Crystal record: Li6Sr4TaNbN8 (C2)

This crystal was built from Li3Ba2TaN4 (C2/c) by replacing 50% of the Ta by Nb in an ordered pattern, then replacing Ba by Sr.

The geometry is from PBEsol (VASP, 520 eV cutoff) under symmetry constraints. Single-point runs followed with the hybrid HSE06 (VASP). Values from the machine-learned potential PET-MAD-S 1.6 follow a separate relaxation.

Computing times, on virtual CPUs of a shared Intel Xeon server
Method | k-points | One run
PBEsol (VASP) | 5×5×2 | not given
r2SCAN (Quantum ESPRESSO) | 5×5×2 | 7.6 min on 16 CPUs
rMGGAC (VASP) | 5×5×2 | not given
LC-ωPBE (VASP) | 3×3×1 | not given
HSE06 (VASP) | 3×3×1 | not given
PET-MAD-S 1.6 | n/a | under 1 s on 1 CPU
One run is the wall time to compute the 20-atom cell from scratch, at fixed geometry with those k-points, plus any analysis of its bands, orbitals and charges, which differs between methods.

Optical values are for the mean permittivity over polarisations, from direct transitions, broadened by 0.1 eV or more, and lack excitons, local fields and phonons. They have a k-mesh of their own (8×8×4), which can leave them a few per cent off. For HSE06 they come from the transitions of PBEsol, all moved by the difference between the direct gaps, which can jump by a few tenths of an eV where that gap changes its k-point or its bands. The onset of absorption is not the band gap. In tests on known crystals, it was typically 23% too low in PBEsol and 8% too low in r2SCAN, but 9% too high with the hybrid HSE06.

data_Li6Sr4TaNbN8
_symmetry_space_group_name_H-M 'C2'
_symmetry_Int_Tables_number 5
_cell_length_a 10.767
_cell_length_b 5.553
_cell_length_c 10.745
_cell_angle_alpha 90
_cell_angle_beta 119.44
_cell_angle_gamma 90
loop_
_atom_site_label
_atom_site_fract_x
_atom_site_fract_y
_atom_site_fract_z
Li1 0 0.6098 0.5
Li2 0 0.3912 0
Li3 0.3806 0.0397 0.1905
Li4 0.1191 0.4597 0.3087
N1 0.1686 0.1153 0.0731
N2 0.3316 0.3854 0.4264
N3 0.0208 0.3041 0.6521
N4 0.0211 0.6959 0.1526
Sr1 0.2906 0.47 0.6456
Sr2 0.2912 0.5292 0.1468
Nb1 0 0.0923 0.5
Ta1 0 0.9082 0

At 0 K, PET-MAD-S 1.6 finds almost no stiffness against one strain.

Property | Method and value
Band gap (eV) | PBEsol gives 2.53, HSE06 gives 3.66
Formation energy (eV/atom) | PBEsol gives −0.978, PET-MAD-S 1.6 gives −1.075
Volume per atom (Å³) | PBEsol gives 13.99, PET-MAD-S 1.6 gives 14.21
Onset of strong absorption (10 per μm), in eV | PBEsol gives 3.15, HSE06 gives 4.25

In PBEsol the gap is indirect; the valence edge is mainly N p; the conduction edge is mainly N s and Sr s. LC-ωPBE typically makes a semiconductor's gap 4.5 eV too wide. The hybrid LC-ωPBE in the program VASP disagrees on the band gap, giving 8.85 eV.